Relaxed structures: Ge3Se2Te

In Ge3Se2Te, one Se atom in 8 (site 1 of 2) was replaced by Cl, Br or I. All runs used one cell of 24 atoms, in which the atoms and the lattice relaxed.

Ge3Se2Te (P3m1), relaxed in r2SCAN+rVV10 (our DFT code):
{"group": "P3m1", "cell": {"a": 4.002, "c": 10.559}, "sites": [["Ge", "1a", 0, 0, 0.9991], ["Ge", "1b", "1/3", "2/3", 0.6752], ["Ge", "1c", "2/3", "1/3", 0.3189], ["Se", "1b", "1/3", "2/3", 0.1973], ["Se", "1c", "2/3", "1/3", 0.8769], ["Te", "1a", 0, 0, 0.5304]]}

Ge3Se2Te (P3m1), relaxed in rVV10 (our DFT code):
{"group": "P3m1", "cell": {"a": 4.102, "c": 10.787}, "sites": [["Ge", "1a", 0, 0, 0.9982], ["Ge", "1b", "1/3", "2/3", 0.6767], ["Ge", "1c", "2/3", "1/3", 0.3181], ["Se", "1b", "1/3", "2/3", 0.1965], ["Se", "1c", "2/3", "1/3", 0.8759], ["Te", "1a", 0, 0, 0.5324]]}

Ge3Se2Te (P3m1), relaxed in optPBE-vdW (VASP):
{"group": "P3m1", "cell": {"a": 4.084, "c": 10.839}, "sites": [["Ge", "1a", 0, 0, 0.9979], ["Ge", "1b", "1/3", "2/3", 0.3182], ["Ge", "1c", "2/3", "1/3", 0.6755], ["Se", "1b", "1/3", "2/3", 0.8765], ["Se", "1c", "2/3", "1/3", 0.1975], ["Te", "1a", 0, 0, 0.5323]]}

Ge3Se2Te (P3m1), relaxed in LDA (GPAW):
{"group": "P3m1", "cell": {"a": 3.964, "c": 10.013}, "sites": [["Ge", "1a", 0, 0, 0.0039], ["Ge", "1b", "1/3", "2/3", 0.6831], ["Ge", "1c", "2/3", "1/3", 0.3228], ["Se", "1b", "1/3", "2/3", 0.1902], ["Se", "1c", "2/3", "1/3", 0.871], ["Te", "1a", 0, 0, 0.527]]}

Cl substituting for Se (site 1 of 2) in Ge3Se2Te (P3m1), 1 in 8, relaxed in r2SCAN+rVV10 (our DFT code):
{"group": "P3m1", "cell": {"a": 8.042, "c": 10.548}, "sites": [["Cl", "1a", 0, 0, 0.7991], ["Ge", "1a", 0, 0, 0.3237], ["Ge", "1b", "1/3", "2/3", 0.0038], ["Ge", "1c", "2/3", "1/3", 0.6785], ["Ge", "3d", 0.1787, 0.3574, 0.6745], ["Ge", "3d", 0.3329, 0.1665, 0.005], ["Ge", "3d", 0.5036, 0.0073, 0.3242], ["Se", "1c", "2/3", "1/3", 0.1313], ["Se", "3d", 0.0029, 0.5015, 0.8009], ["Se", "3d", 0.1661, 0.3322, 0.1251], ["Te", "1b", "1/3", "2/3", 0.4757], ["Te", "3d", 0.3335, 0.1668, 0.4689]]}

Cl substituting for Se (site 1 of 2) in Ge3Se2Te (P3m1), 1 in 8, relaxed in rVV10 (our DFT code):
{"group": "P3m1", "cell": {"a": 8.237, "c": 10.744}, "sites": [["Cl", "1a", 0, 0, 0.802], ["Ge", "1a", 0, 0, 0.3222], ["Ge", "1b", "1/3", "2/3", 0.0041], ["Ge", "1c", "2/3", "1/3", 0.6797], ["Ge", "3d", 0.1776, 0.3552, 0.6759], ["Ge", "3d", 0.3322, 0.1661, 0.0038], ["Ge", "3d", 0.5035, 0.0071, 0.3225], ["Se", "1c", "2/3", "1/3", 0.1291], ["Se", "3d", 0.0027, 0.5014, 0.8028], ["Se", "3d", 0.166, 0.3319, 0.1258], ["Te", "1b", "1/3", "2/3", 0.4747], ["Te", "3d", 0.3334, 0.1667, 0.4681]]}

Cl substituting for Se (site 1 of 2) in Ge3Se2Te (P3m1), 1 in 8, relaxed in optPBE-vdW (VASP):
{"group": "P3m1", "cell": {"a": 8.2, "c": 10.817}, "sites": [["Cl", "1a", 0, 0, 0.7997], ["Ge", "1a", 0, 0, 0.3234], ["Ge", "1b", "1/3", "2/3", 0.0046], ["Ge", "1c", "2/3", "1/3", 0.6789], ["Ge", "3d", 0.1785, 0.357, 0.675], ["Ge", "3d", 0.3326, 0.1663, 0.0057], ["Ge", "3d", 0.5036, 0.0073, 0.324], ["Se", "1c", "2/3", "1/3", 0.1306], ["Se", "3d", 0.0033, 0.5017, 0.8008], ["Se", "3d", 0.1661, 0.3321, 0.1256], ["Te", "1b", "1/3", "2/3", 0.4749], ["Te", "3d", 0.3337, 0.1669, 0.4676]]}

Br substituting for Se (site 1 of 2) in Ge3Se2Te (P3m1), 1 in 8, relaxed in r2SCAN+rVV10 (our DFT code):
{"group": "P3m1", "cell": {"a": 8.063, "c": 10.599}, "sites": [["Br", "1a", 0, 0, 0.803], ["Ge", "1a", 0, 0, 0.3246], ["Ge", "1b", "1/3", "2/3", 0.0041], ["Ge", "1c", "2/3", "1/3", 0.6782], ["Ge", "3d", 0.1814, 0.3628, 0.6725], ["Ge", "3d", 0.3343, 0.1672, 0.0079], ["Ge", "3d", 0.5041, 0.0083, 0.3242], ["Se", "1c", "2/3", "1/3", 0.1339], ["Se", "3d", 0.0034, 0.5017, 0.7995], ["Se", "3d", 0.1664, 0.3327, 0.1252], ["Te", "1b", "1/3", "2/3", 0.4717], ["Te", "3d", 0.3336, 0.1668, 0.4683]]}

Br substituting for Se (site 1 of 2) in Ge3Se2Te (P3m1), 1 in 8, relaxed in rVV10 (our DFT code):
{"group": "P3m1", "cell": {"a": 8.26, "c": 10.796}, "sites": [["Br", "1a", 0, 0, 0.8045], ["Ge", "1a", 0, 0, 0.3232], ["Ge", "1b", "1/3", "2/3", 0.0046], ["Ge", "1c", "2/3", "1/3", 0.6797], ["Ge", "3d", 0.1808, 0.3615, 0.6736], ["Ge", "3d", 0.3335, 0.1668, 0.0067], ["Ge", "3d", 0.5042, 0.0083, 0.3226], ["Se", "1c", "2/3", "1/3", 0.1314], ["Se", "3d", 0.0032, 0.5016, 0.8017], ["Se", "3d", 0.1662, 0.3325, 0.1261], ["Te", "1b", "1/3", "2/3", 0.4701], ["Te", "3d", 0.3335, 0.1668, 0.4676]]}

Br substituting for Se (site 1 of 2) in Ge3Se2Te (P3m1), 1 in 8, relaxed in optPBE-vdW (VASP):
{"group": "P3m1", "cell": {"a": 8.221, "c": 10.87}, "sites": [["Br", "1a", 0, 0, 0.8034], ["Ge", "1a", 0, 0, 0.3244], ["Ge", "1b", "1/3", "2/3", 0.0051], ["Ge", "1c", "2/3", "1/3", 0.6788], ["Ge", "3d", 0.1815, 0.3631, 0.6728], ["Ge", "3d", 0.3336, 0.1668, 0.0084], ["Ge", "3d", 0.5043, 0.0085, 0.3239], ["Se", "1c", "2/3", "1/3", 0.133], ["Se", "3d", 0.0038, 0.5019, 0.7996], ["Se", "3d", 0.1663, 0.3326, 0.1258], ["Te", "1b", "1/3", "2/3", 0.4706], ["Te", "3d", 0.3338, 0.1669, 0.4672]]}

I substituting for Se (site 1 of 2) in Ge3Se2Te (P3m1), 1 in 8, relaxed in r2SCAN+rVV10 (our DFT code):
{"group": "P3m1", "cell": {"a": 8.094, "c": 10.68}, "sites": [["Ge", "1a", 0, 0, 0.3257], ["Ge", "1b", "1/3", "2/3", 0.0039], ["Ge", "1c", "2/3", "1/3", 0.6775], ["Ge", "3d", 0.1843, 0.3687, 0.6694], ["Ge", "3d", 0.3367, 0.1684, 0.0124], ["Ge", "3d", 0.5044, 0.0088, 0.3243], ["I", "1a", 0, 0, 0.8072], ["Se", "1c", "2/3", "1/3", 0.1385], ["Se", "3d", 0.004, 0.502, 0.7974], ["Se", "3d", 0.1669, 0.3338, 0.1255], ["Te", "1b", "1/3", "2/3", 0.4663], ["Te", "3d", 0.3338, 0.1669, 0.4674]]}

I substituting for Se (site 1 of 2) in Ge3Se2Te (P3m1), 1 in 8, relaxed in rVV10 (our DFT code):
{"group": "P3m1", "cell": {"a": 8.292, "c": 10.885}, "sites": [["Ge", "1a", 0, 0, 0.3245], ["Ge", "1b", "1/3", "2/3", 0.0049], ["Ge", "1c", "2/3", "1/3", 0.6795], ["Ge", "3d", 0.1845, 0.369, 0.6705], ["Ge", "3d", 0.3362, 0.1681, 0.0116], ["Ge", "3d", 0.5045, 0.0089, 0.3228], ["I", "1a", 0, 0, 0.8061], ["Se", "1c", "2/3", "1/3", 0.1353], ["Se", "3d", 0.0038, 0.5019, 0.8], ["Se", "3d", 0.1668, 0.3337, 0.1265], ["Te", "1b", "1/3", "2/3", 0.4639], ["Te", "3d", 0.3338, 0.1669, 0.4667]]}

I substituting for Se (site 1 of 2) in Ge3Se2Te (P3m1), 1 in 8, relaxed in optPBE-vdW (VASP):
{"group": "P3m1", "cell": {"a": 8.253, "c": 10.968}, "sites": [["Ge", "1a", 0, 0, 0.3257], ["Ge", "1b", "1/3", "2/3", 0.0056], ["Ge", "1c", "2/3", "1/3", 0.6787], ["Ge", "3d", 0.185, 0.37, 0.67], ["Ge", "3d", 0.3358, 0.1679, 0.013], ["Ge", "3d", 0.5046, 0.0092, 0.3242], ["I", "1a", 0, 0, 0.806], ["Se", "1c", "2/3", "1/3", 0.1366], ["Se", "3d", 0.0045, 0.5023, 0.7975], ["Se", "3d", 0.1668, 0.3336, 0.1261], ["Te", "1b", "1/3", "2/3", 0.4647], ["Te", "3d", 0.334, 0.167, 0.4662]]}

I substituting for Se (site 1 of 2) in Ge3Se2Te (P3m1), 1 in 8, relaxed in LDA (GPAW):
{"group": "P3m1", "cell": {"a": 7.998, "c": 10.107}, "sites": [["Ge", "1a", 0, 0, 0.3185], ["Ge", "1b", "1/3", "2/3", 0.9973], ["Ge", "1c", "2/3", "1/3", 0.6771], ["Ge", "3d", 0.1829, 0.3657, 0.6651], ["Ge", "3d", 0.3394, 0.1697, 0.0052], ["Ge", "3d", 0.5046, 0.0093, 0.3155], ["I", "1a", 0, 0, 0.8126], ["Se", "1c", "2/3", "1/3", 0.1425], ["Se", "3d", 0.0016, 0.5008, 0.8084], ["Se", "3d", 0.1671, 0.3341, 0.1308], ["Te", "1b", "1/3", "2/3", 0.4662], ["Te", "3d", 0.3335, 0.1667, 0.473]]}
